SrPt3Zn2 (P6/mmm)

This crystal was built from SrRh3Zn2 (P6/mmm) by replacing Rh by Pt.

How was it computed?
We optimised the atoms and lattice with plane-wave r2SCAN in our DFT code, keeping the symmetry. For comparison we relaxed it with PBEsol (our DFT code).

Computing times, on virtual CPUs of a shared AMD EPYC server
Method | k-points | One run
r2SCAN (our DFT code) | 8×8×9 | 35 s on 1 CPU
PBEsol (our DFT code) | 8×8×9 | 25 s on 1 CPU
rMS-RPBEl (VASP) | 8×8×9 | not given
r2SCAN+rVV10 (VASP) | 8×8×9 | not given
HISS (our DFT code) | 7×7×7 | 31 s on 6 CPUs
HSE06 (our DFT code) | 7×7×7 | 33 s on 6 CPUs
One run is the wall time to compute the 6-atom cell from scratch, at fixed geometry with those k-points, plus any analysis of its bands, orbitals and charges, which differs between methods.

The plasma energy is the unscreened one, from the bands' slopes on the Fermi surface, which was sampled on a fine grid of its own, and not on the k-mesh. It is not the plasmon's energy, which is shifted by transitions between bands. Among metals that have been measured, Drude fits to optical data mostly come within 10% of such values for simple and noble metals. They are up to about 40% lower for transition metals and their compounds, and lower still for strongly correlated ones. The mean over directions is a root mean square, and can be far from the value in any one direction: here the values in the basal plane and along c differ by a factor of up to 1.9. Spin-orbit coupling can matter with Pt: in tests on metals with 5d elements, it lowered the plasma energy by 5% typically and 17% at most. The resistivity is only the part that phonons cause in a perfect, ordered crystal, by the Boltzmann equation with harmonic phonons and no thermal expansion. In tests, half of 74 compounds measured 1.1 to 2 times r2SCAN's value, or 1.2 to 2.1 times PBEsol's, in part from their defects. A quarter measured more, carbides often several times as much, and a few about a third less than was computed. Spin-orbit coupling is left out, and can matter with Pt: in tests with Ta, W, Re, Ir and Pt, leaving it out put the resistivity 4 to 36% low. The mean over directions is the inverse of the mean conductivity, and is near a polycrystal's value.

Where are the atoms?
The crystal is hexagonal (P6/mmm). Its primitive cell in POSCAR format:
SrPt3Zn2
1.0
5.6013 0 0
-2.8007 4.8509 0
0 0 3.9975
Zn Sr Pt
2 1 3
Direct
0.3333 0.6667 0
0.6667 0.3333 0
0 0 0
0.5 0 0.5
0.5 0.5 0.5
0 0.5 0.5

What does the calculation predict?
Method | Formation energy (eV/atom) | Volume per atom (Å³) | Resistivity from phonons at 300 K (mean over directions), in μΩ cm | Drude plasma energy (mean over directions), in eV
r2SCAN | −0.827 | 18.10 | 10.05 | 5.44
PBEsol | −0.724 | 17.77 | 9.90 | 5.36

It has no band gap in r2SCAN. It has none in HISS or HSE06 either.

What is known of its stability?
At 0 K, r2SCAN finds no imaginary vibration in a supercell of 72 atoms.